Relaxed structures: HfZr3N2

In HfZr3N2, one N atom in 8 (next to 1 Hf and 5 Zr) was replaced by C, O or S. All runs used one cell of 24 atoms, in which the atoms and the lattice relaxed.

HfZr3N2 (Amm2), relaxed in PBEsol:
{"group": "Amm2", "cell": {"a": 3.262, "b": 7.598, "c": 7.539}, "sites": [["Hf", "2a", 0, 0, 0.2964], ["N", "2a", 0, 0, 0.0023], ["N", "2b", 0.5, 0, 0.4964], ["Zr", "2a", 0, 0, 0.7044], ["Zr", "4e", 0.5, 0.2039, 0.0003]]}

HfZr3N2 (Amm2), relaxed in HSE06:
{"group": "Amm2", "cell": {"a": 3.276, "b": 7.627, "c": 7.584}, "sites": [["Hf", "2a", 0, 0, 0.2972], ["N", "2a", 0, 0, 0.0019], ["N", "2b", 0.5, 0, 0.4968], ["Zr", "2a", 0, 0, 0.7038], ["Zr", "4e", 0.5, 0.2029, 0.0002]]}

HfZr3N2 (Amm2), relaxed in HSE03:
{"group": "Amm2", "cell": {"a": 3.278, "b": 7.631, "c": 7.587}, "sites": [["Hf", "2a", 0, 0, 0.297], ["N", "2a", 0, 0, 0.002], ["N", "2b", 0.5, 0, 0.4968], ["Zr", "2a", 0, 0, 0.7038], ["Zr", "4e", 0.5, 0.203, 0.0002]]}

C substituting for N (next to 1 Hf and 5 Zr) in HfZr3N2 (Amm2), 1 in 8, relaxed in r2SCAN:
{"group": "Imm2", "cell": {"a": 7.681, "b": 13.207, "c": 7.603}, "sites": [["C", "2a", 0, 0, 0.0027], ["Hf", "2a", 0, 0, 0.2991], ["Hf", "2b", 0, 0.5, 0.296], ["Hf", "4d", 0, 0.2511, 0.2971], ["N", "2b", 0, 0.5, 0.0028], ["N", "4d", 0, 0.1266, 0.4949], ["N", "4d", 0, 0.2503, 0.0031], ["N", "4d", 0, 0.3763, 0.4955], ["Zr", "2a", 0, 0, 0.7026], ["Zr", "2b", 0, 0.5, 0.7051], ["Zr", "4d", 0, 0.2509, 0.7043], ["Zr", "8e", 0.2039, 0.3754, 0.0002], ["Zr", "8e", 0.2041, 0.127, 0.0003]]}

C substituting for N (next to 1 Hf and 5 Zr) in HfZr3N2 (Amm2), 1 in 8, relaxed in PBEsol:
{"group": "Imm2", "cell": {"a": 7.617, "b": 13.096, "c": 7.546}, "sites": [["C", "2a", 0, 0, 0.002], ["Hf", "2a", 0, 0, 0.2985], ["Hf", "2b", 0, 0.5, 0.296], ["Hf", "4d", 0, 0.2509, 0.2965], ["N", "2b", 0, 0.5, 0.0022], ["N", "4d", 0, 0.1266, 0.496], ["N", "4d", 0, 0.2504, 0.0025], ["N", "4d", 0, 0.3759, 0.4965], ["Zr", "2a", 0, 0, 0.7023], ["Zr", "2b", 0, 0.5, 0.7046], ["Zr", "4d", 0, 0.2508, 0.7044], ["Zr", "8e", 0.204, 0.3754, 0.0002], ["Zr", "8e", 0.2043, 0.1269, 0.0004]]}

C substituting for N (next to 1 Hf and 5 Zr) in HfZr3N2 (Amm2), 1 in 8, relaxed in HSE06:
{"group": "Imm2", "cell": {"a": 7.645, "b": 13.156, "c": 7.592}, "sites": [["C", "2a", 0, 0, 0.9983], ["Hf", "2a", 0, 0, 0.701], ["Hf", "2b", 0, 0.5, 0.7041], ["Hf", "4d", 0, 0.2512, 0.7028], ["N", "2b", 0, 0.5, 0.9981], ["N", "4d", 0, 0.1266, 0.5036], ["N", "4d", 0, 0.2502, 0.9979], ["N", "4d", 0, 0.3764, 0.503], ["Zr", "2a", 0, 0, 0.2978], ["Zr", "2b", 0, 0.5, 0.2951], ["Zr", "4d", 0, 0.251, 0.2962], ["Zr", "8e", 0.2033, 0.3754, 0.9999], ["Zr", "8e", 0.2035, 0.127, 0.9998]]}

O substituting for N (next to 1 Hf and 5 Zr) in HfZr3N2 (Amm2), 1 in 8, relaxed in r2SCAN:
{"group": "Imm2", "cell": {"a": 7.656, "b": 13.145, "c": 7.595}, "sites": [["Hf", "2a", 0, 0, 0.7023], ["Hf", "2b", 0, 0.5, 0.7026], ["Hf", "4d", 0, 0.2488, 0.7035], ["N", "2b", 0, 0.5, 0.9973], ["N", "4d", 0, 0.1236, 0.5042], ["N", "4d", 0, 0.2504, 0.9972], ["N", "4d", 0, 0.3743, 0.5046], ["O", "2a", 0, 0, 0.9971], ["Zr", "2a", 0, 0, 0.2962], ["Zr", "2b", 0, 0.5, 0.2964], ["Zr", "4d", 0, 0.249, 0.2956], ["Zr", "8e", 0.2036, 0.3747, 0.9996], ["Zr", "8e", 0.2068, 0.1261, 0.9999]]}

O substituting for N (next to 1 Hf and 5 Zr) in HfZr3N2 (Amm2), 1 in 8, relaxed in PBEsol:
{"group": "Imm2", "cell": {"a": 7.591, "b": 13.033, "c": 7.542}, "sites": [["Hf", "2a", 0, 0, 0.7027], ["Hf", "2b", 0, 0.5, 0.7033], ["Hf", "4d", 0, 0.2489, 0.7038], ["N", "2b", 0, 0.5, 0.9977], ["N", "4d", 0, 0.1237, 0.5034], ["N", "4d", 0, 0.2502, 0.9977], ["N", "4d", 0, 0.3744, 0.5037], ["O", "2a", 0, 0, 0.9977], ["Zr", "2a", 0, 0, 0.2962], ["Zr", "2b", 0, 0.5, 0.2961], ["Zr", "4d", 0, 0.2491, 0.2956], ["Zr", "8e", 0.2037, 0.3747, 0.9996], ["Zr", "8e", 0.2066, 0.1259, 0.9998]]}

O substituting for N (next to 1 Hf and 5 Zr) in HfZr3N2 (Amm2), 1 in 8, relaxed in HSE06:
{"group": "Imm2", "cell": {"a": 7.619, "b": 13.096, "c": 7.586}, "sites": [["Hf", "2a", 0, 0, 0.2981], ["Hf", "2b", 0, 0.5, 0.2979], ["Hf", "4d", 0, 0.2488, 0.2967], ["N", "2b", 0, 0.5, 0.0018], ["N", "4d", 0, 0.1237, 0.4971], ["N", "4d", 0, 0.2505, 0.0019], ["N", "4d", 0, 0.3742, 0.4967], ["O", "2a", 0, 0, 0.0019], ["Zr", "2a", 0, 0, 0.7031], ["Zr", "2b", 0, 0.5, 0.7028], ["Zr", "4d", 0, 0.2489, 0.7039], ["Zr", "8e", 0.2029, 0.3747, 0.0003], ["Zr", "8e", 0.206, 0.1261, 0.0001]]}

S substituting for N (next to 1 Hf and 5 Zr) in HfZr3N2 (Amm2), 1 in 8, relaxed in r2SCAN:
{"group": "Imm2", "cell": {"a": 7.744, "b": 13.321, "c": 7.685}, "sites": [["Hf", "2a", 0, 0, 0.3138], ["Hf", "2b", 0, 0.5, 0.2959], ["Hf", "4d", 0, 0.2495, 0.2975], ["N", "2b", 0, 0.5, 0.0024], ["N", "4d", 0, 0.1279, 0.4954], ["N", "4d", 0, 0.2517, 0.0033], ["N", "4d", 0, 0.3761, 0.4952], ["S", "2a", 0, 0, 0.0023], ["Zr", "2a", 0, 0, 0.689], ["Zr", "2b", 0, 0.5, 0.7047], ["Zr", "4d", 0, 0.2492, 0.7036], ["Zr", "8e", 0.2029, 0.3764, 0.0002], ["Zr", "8e", 0.2135, 0.1355, 0.0003]]}

S substituting for N (next to 1 Hf and 5 Zr) in HfZr3N2 (Amm2), 1 in 8, relaxed in PBEsol:
{"group": "Imm2", "cell": {"a": 7.679, "b": 13.207, "c": 7.629}, "sites": [["Hf", "2a", 0, 0, 0.3132], ["Hf", "2b", 0, 0.5, 0.2961], ["Hf", "4d", 0, 0.2494, 0.2968], ["N", "2b", 0, 0.5, 0.0019], ["N", "4d", 0, 0.1279, 0.4962], ["N", "4d", 0, 0.2522, 0.0027], ["N", "4d", 0, 0.3756, 0.4962], ["S", "2a", 0, 0, 0.0019], ["Zr", "2a", 0, 0, 0.689], ["Zr", "2b", 0, 0.5, 0.704], ["Zr", "4d", 0, 0.2491, 0.7039], ["Zr", "8e", 0.2027, 0.3764, 0.0002], ["Zr", "8e", 0.2135, 0.1355, 0.0003]]}

S substituting for N (next to 1 Hf and 5 Zr) in HfZr3N2 (Amm2), 1 in 8, relaxed in HSE06:
{"group": "Imm2", "cell": {"a": 7.704, "b": 13.271, "c": 7.675}, "sites": [["Hf", "2a", 0, 0, 0.3137], ["Hf", "2b", 0, 0.5, 0.2961], ["Hf", "4d", 0, 0.2497, 0.2979], ["N", "2b", 0, 0.5, 0.0014], ["N", "4d", 0, 0.1279, 0.4966], ["N", "4d", 0, 0.2517, 0.0023], ["N", "4d", 0, 0.3762, 0.4967], ["S", "2a", 0, 0, 0.0015], ["Zr", "2a", 0, 0, 0.6886], ["Zr", "2b", 0, 0.5, 0.7043], ["Zr", "4d", 0, 0.2494, 0.7029], ["Zr", "8e", 0.2022, 0.3765, 0], ["Zr", "8e", 0.2124, 0.1356, 0.0004]]}

S substituting for N (next to 1 Hf and 5 Zr) in HfZr3N2 (Amm2), 1 in 8, relaxed in HSE03:
{"group": "Imm2", "cell": {"a": 7.709, "b": 13.277, "c": 7.678}, "sites": [["Hf", "2a", 0, 0, 0.6864], ["Hf", "2b", 0, 0.5, 0.7039], ["Hf", "4d", 0, 0.2496, 0.7023], ["N", "2b", 0, 0.5, 0.9985], ["N", "4d", 0, 0.1279, 0.5034], ["N", "4d", 0, 0.2518, 0.9977], ["N", "4d", 0, 0.3761, 0.5034], ["S", "2a", 0, 0, 0.9985], ["Zr", "2a", 0, 0, 0.3113], ["Zr", "2b", 0, 0.5, 0.2958], ["Zr", "4d", 0, 0.2493, 0.297], ["Zr", "8e", 0.2023, 0.3765, 0.9999], ["Zr", "8e", 0.2127, 0.1356, 0.9996]]}
